Crystal record: CsTiSe2 (C2/c)

This crystal was built from CsTiTe2 (C2/c) by replacing Te by Se.

Structure relaxed by HSE06 in our DFT code. Relaxed separately: r2SCAN (our DFT code) and the machine-learned potential SevenNet-0.

Computing times, on virtual CPUs of a shared AMD EPYC server
Method | k-points | One run
HSE06 (our DFT code) | 2×2×3 | 96 s on 1 CPU
r2SCAN (our DFT code) | 4×4×5 | 2.1 min on 1 CPU
r2SCAN+rVV10 (our DFT code) | 4×4×5 | 34 s on 2 CPUs
PBE0 (our DFT code) | 2×2×3 | 1.7 min on 1 CPU
SevenNet-0 | n/a | under 1 s on 1 CPU
PBEsol+DMFT (w2dynamics) | 6×6×6 | not given
One run is the wall time to compute the 8-atom cell from scratch, at fixed geometry with those k-points, plus any analysis of its bands, orbitals and charges, which differs between methods. Semilocal runs correct the energies, forces and stresses of HSE06 (our DFT code) and PBE0 (our DFT code) for a coarse k-mesh, and a single run's time leaves them out. DMFT's k-points and times are for primitive cells, which can have fewer atoms, and one run covers its bands and all the iterations of its loop.

The HSE06 k-mesh is coarse, which can put its gap about 0.05 eV off. Bulk CsTiSe2 was computed with parallel spins. At its relaxed geometry under PBEsol, the lower of two antiparallel starts ends within 15 meV per magnetic atom, so the true order is left open.

data_CsTiSe2
_symmetry_space_group_name_H-M 'C2/c'
_symmetry_Int_Tables_number 15
_cell_length_a 7.96
_cell_length_b 13.055
_cell_length_c 6.092
_cell_angle_alpha 90
_cell_angle_beta 112.12
_cell_angle_gamma 90
loop_
_atom_site_label
_atom_site_fract_x
_atom_site_fract_y
_atom_site_fract_z
Ti1 0 0.4971 0.25
Se1 0.3119 0.1022 0.4011
Cs1 0 0.1474 0.75

Band gap (eV): HSE06 gives 1.89, r2SCAN gives 0.88
Formation energy (eV/atom): HSE06 gives −1.451, r2SCAN gives −1.489, SevenNet-0 gives −1.335
Spin moment per atom (μB): HSE06 gives 0.25, r2SCAN gives 0.25
Volume per atom (Å³): HSE06 gives 36.65, r2SCAN gives 36.01, SevenNet-0 gives 37.47
Bulk modulus (GPa): HSE06 gives 13, r2SCAN gives 15, SevenNet-0 gives 12
Shear modulus (GPa): HSE06 gives 7, r2SCAN gives 7, SevenNet-0 gives 5

LDA in the program GPAW disagrees on the band gap, giving 0.12 eV. PBE0 typically makes a semiconductor's gap 0.5 eV too wide. The hybrid PBE0 in our DFT code disagrees on the band gap, giving 2.64 eV. Dynamical mean-field theory (PBEsol+DMFT in w2dynamics; U = 3.7 eV and J = 0.57 eV on Ti d; a static U of 3 eV on Se p) describes the paramagnet at 600 K. Such results depend on U and J, and some true Mott insulators stay metals. The paramagnet is a bad metal, in which d electrons of Ti scatter too strongly to form quasiparticles, so it has no mass enhancement. It has unscreened d moments of up to 0.7 μB.

At 0 K, PBEsol in our DFT code finds no imaginary vibration at the zone centre.